Crystal record: CaBO3 (P1)

CaBO3 was modelled from BaBS3 (P1) by replacing S by O, then replacing Ba by Ca.

Structure relaxed by r2SCAN in our DFT code. Also run on that structure: the hybrid HSE06 (our DFT code) and the hybrid DD-PBE0+SOC (our DFT code). Relaxed separately: PBEsol (our DFT code).

Computing times, on virtual CPUs of a shared AMD EPYC server
Method | k-points | One run
r2SCAN (our DFT code) | 7×5×4 | 71 s on 1 CPU
PBEsol (our DFT code) | 7×5×4 | 41 s on 1 CPU
LAK (VASP) | 7×5×4 | not given
SCAN+rVV10 (VASP) | 7×5×4 | not given
HSE06 (our DFT code) | 4×3×2 | 33 s on 1 CPU
DD-PBE0+SOC (our DFT code) | 4×3×2 | 4.7 min on 1 CPU
RPA@r2SCAN (VASP) | n/a | not given
HSE06+BSE (VASP) | 6×5×3 | not given
One run is the wall time to compute the 10-atom cell from scratch, at fixed geometry with those k-points, plus any analysis of its bands, orbitals and charges, which differs between methods. One run of DD-PBE0+SOC (our DFT code) leaves out the run for its permittivity. The time of a method with +BSE in its name includes its semilocal bands and screening, but not the run whose gap it borrows. The RPA's time for a cell covers about twenty starts of its program, on the primitive cell and several k-meshes, which count as one run.

DD-PBE0 is a dielectric-dependent global hybrid on PBE, whose share of exact exchange is 1/ε∞. By the cell's electronic permittivity in r2SCAN, 1/ε∞ is 36.0%.

data_CaBO3
_symmetry_space_group_name_H-M 'P1'
_symmetry_Int_Tables_number 1
_cell_length_a 3.528
_cell_length_b 4.956
_cell_length_c 7.281
_cell_angle_alpha 108.47
_cell_angle_beta 99.23
_cell_angle_gamma 90.28
loop_
_atom_site_label
_atom_site_fract_x
_atom_site_fract_y
_atom_site_fract_z
B1 0.3005 0.41 0.7696
B2 0.4999 0.5708 0.1241
O1 0.3363 0.3456 0.9459
O2 0.4768 0.6349 0.754
O3 0.3812 0.8376 0.1544
O4 0.7436 0.4825 0.2525
O5 0.851 0.0101 0.6602
O6 0.0602 0.2231 0.6063
Ca1 0.8505 0.0214 0.9978
Ca2 0.2835 0.7575 0.4739

Band gap (eV): r2SCAN gives 4.59, HSE06 gives 5.92, PBEsol gives 3.96, DD-PBE0+SOC gives 7.83
Formation energy (eV/atom): r2SCAN gives −2.606, PBEsol gives −2.479
Volume per atom (Å³): r2SCAN gives 11.90, PBEsol gives 11.78
Mean static permittivity: r2SCAN gives 7.3, PBEsol gives 7.9
Bulk modulus (GPa): PBEsol gives 66
Long-wavelength refractive index: r2SCAN gives 1.67, PBEsol gives 1.72
Shear modulus (GPa): PBEsol gives 35

In r2SCAN the gap is indirect; the valence edge is mainly O p; the conduction edge is mainly O p. Excitons were added by the Bethe-Salpeter equation (HSE06+BSE, in VASP), on PBEsol bands moved rigidly to the gap of HSE06. In tests, such excitons' binding energies lay up to 35% above those of published calculations. The ions are held still. In a polar crystal their screening weakens the real binding, at times severalfold if it is well under 1 eV. The equation's k-mesh and limited bands can put its refractive index 5% off, or 10% near the absorption edge. HSE06's gap is often 1 to 3 eV too narrow in a wide-gap crystal, and about 1 eV in a thin film, which puts the excitons too low by as much, and an index up to 15% too high. In HSE06+BSE, the lowest direct exciton's binding energy is 3.41 eV and the mean refractive index at 589 nm is 1.79. The binding energy counts from the smallest direct gap, and that exciton is dark or weak.

At 0 K, r2SCAN finds no imaginary vibration at the zone centre. The RPA's numerical error is about 5 meV per atom in a crystal with a clear gap and 15 in one without, or at times three times that, so it doesn't resolve smaller differences. In RPA@r2SCAN (VASP), at the r2SCAN geometry, this crystal's formation energy from the elements is −2.638 eV/atom.